Relaxed structures: Se

Biaxial strain was applied to pure Se in the (10-10) plane. Positive strain is tensile. The atoms and the rest of the lattice relaxed, so that the only stress is the imposed one.

Se (P3121), relaxed in HSE06+D3 (VASP):
{"group": "P3_121", "cell": {"a": 4.568, "c": 4.899}, "sites": [["Se", "3a", 0, 0.2134, "2/3"]]}

Se (P3121), -0.75% biaxial strain in the (10-10) plane, relaxed in HSE06+D3 (VASP):
{"group": "C2", "cell": {"a": 8.015, "b": 4.539, "c": 4.863, "beta": 90.39}, "sites": [["Se", "2a", 0, 0.2149, 0], ["Se", "4c", 0.1062, 0.8926, 0.6672]]}

Se (P3121), -0.75% biaxial strain in the (10-10) plane, relaxed in r2SCAN+D3(BJ) (our DFT code):
{"group": "C2", "cell": {"a": 7.59, "b": 4.293, "c": 4.983, "beta": 90.45}, "sites": [["Se", "2a", 0, 0.2281, 0], ["Se", "4c", 0.1128, 0.886, 0.667]]}

Se (P3121), -0.75% biaxial strain in the (10-10) plane, relaxed in r2SCAN+D4 (our DFT code):
{"group": "C2", "cell": {"a": 7.653, "b": 4.328, "c": 4.977, "beta": 90.45}, "sites": [["Se", "2a", 0, 0.2262, 0], ["Se", "4c", 0.1119, 0.8869, 0.6671]]}

Se (P3121), -1.5% biaxial strain in the (10-10) plane, relaxed in HSE06+D3 (VASP):
{"group": "C2", "cell": {"a": 8.097, "b": 4.505, "c": 4.827, "beta": 90.69}, "sites": [["Se", "2a", 0, 0.2171, 0], ["Se", "4c", 0.106, 0.8914, 0.6675]]}

Se (P3121), -1.5% biaxial strain in the (10-10) plane, relaxed in rVV10 (our DFT code):
{"group": "C2", "cell": {"a": 7.481, "b": 4.164, "c": 5.109, "beta": 90.74}, "sites": [["Se", "2a", 0, 0.2445, 0], ["Se", "4c", 0.1196, 0.8777, 0.667]]}

Se (P3121), -1.5% biaxial strain in the (10-10) plane, relaxed in r2SCAN+D3(BJ) (our DFT code):
{"group": "C2", "cell": {"a": 7.694, "b": 4.261, "c": 4.946, "beta": 90.93}, "sites": [["Se", "2a", 0, 0.2298, 0], ["Se", "4c", 0.1124, 0.8851, 0.6675]]}

Se (P3121), -1.5% biaxial strain in the (10-10) plane, relaxed in vdW-DF2 (VASP):
{"group": "C2", "cell": {"a": 7.973, "b": 4.444, "c": 5.156, "beta": 90.68}, "sites": [["Se", "2a", 0, 0.2307, 0], ["Se", "4c", 0.1129, 0.8846, 0.6672]]}

Se (P3121), -1.5% biaxial strain in the (10-10) plane, relaxed in r2SCAN+D4 (our DFT code):
{"group": "C2", "cell": {"a": 7.759, "b": 4.295, "c": 4.939, "beta": 90.94}, "sites": [["Se", "2a", 0, 0.2279, 0], ["Se", "4c", 0.1114, 0.886, 0.6676]]}

Se (P3121), -2.25% biaxial strain in the (10-10) plane, relaxed in HSE06+D3 (VASP):
{"group": "C2", "cell": {"a": 8.188, "b": 4.471, "c": 4.79, "beta": 91.12}, "sites": [["Se", "2a", 0, 0.2191, 0], ["Se", "4c", 0.1057, 0.8904, 0.6682]]}

Se (P3121), -2.25% biaxial strain in the (10-10) plane, relaxed in rVV10 (our DFT code):
{"group": "C2", "cell": {"a": 7.567, "b": 4.133, "c": 5.07, "beta": 91.15}, "sites": [["Se", "2a", 0, 0.2466, 0], ["Se", "4c", 0.1193, 0.8767, 0.6672]]}

Se (P3121), -2.25% biaxial strain in the (10-10) plane, relaxed in r2SCAN+D3(BJ) (our DFT code):
{"group": "C2", "cell": {"a": 7.801, "b": 4.228, "c": 4.908, "beta": 91.45}, "sites": [["Se", "2a", 0, 0.2315, 0], ["Se", "4c", 0.112, 0.8843, 0.6681]]}

Se (P3121), -2.25% biaxial strain in the (10-10) plane, relaxed in vdW-DF2 (VASP):
{"group": "C2", "cell": {"a": 8.06, "b": 4.411, "c": 5.117, "beta": 91.08}, "sites": [["Se", "2a", 0, 0.2327, 0], ["Se", "4c", 0.1126, 0.8836, 0.6675]]}

Se (P3121), -2.25% biaxial strain in the (10-10) plane, relaxed in r2SCAN+D4 (our DFT code):
{"group": "C2", "cell": {"a": 7.868, "b": 4.262, "c": 4.902, "beta": 91.46}, "sites": [["Se", "2a", 0, 0.2296, 0], ["Se", "4c", 0.111, 0.8852, 0.6682]]}

Se (P3121), -2.25% biaxial strain in the (10-10) plane, other dimensions held, relaxed in HSE06+D3 (VASP):
{"group": "C2", "cell": {"a": 7.922, "b": 4.471, "c": 4.79, "beta": 90.0}, "sites": [["Se", "2a", 0, 0.2211, 0], ["Se", "4c", 0.1086, 0.8894, 0.6661]]}

Se (P3121), -2.25% biaxial strain in the (10-10) plane, other dimensions held, relaxed in rVV10 (our DFT code):
{"group": "C2", "cell": {"a": 7.323, "b": 4.133, "c": 5.07, "beta": 90.0}, "sites": [["Se", "2a", 0, 0.25, 0], ["Se", "4c", 0.1225, 0.875, 0.6659]]}

Se (P3121), -2.25% biaxial strain in the (10-10) plane, other dimensions held, relaxed in r2SCAN+D3(BJ) (our DFT code):
{"group": "C2", "cell": {"a": 7.492, "b": 4.228, "c": 4.908, "beta": 90.0}, "sites": [["Se", "2a", 0, 0.2351, 0], ["Se", "4c", 0.1155, 0.8824, 0.666]]}

Se (P3121), -2.25% biaxial strain in the (10-10) plane, other dimensions held, relaxed in vdW-DF2 (VASP):
{"group": "C2", "cell": {"a": 7.815, "b": 4.411, "c": 5.117, "beta": 90.0}, "sites": [["Se", "2a", 0, 0.2351, 0], ["Se", "4c", 0.1155, 0.8824, 0.666]]}

Se (P3121), -2.25% biaxial strain in the (10-10) plane, other dimensions held, relaxed in r2SCAN+D4 (our DFT code):
{"group": "C2", "cell": {"a": 7.553, "b": 4.262, "c": 4.901, "beta": 90.0}, "sites": [["Se", "2a", 0, 0.2331, 0], ["Se", "4c", 0.1145, 0.8834, 0.6659]]}
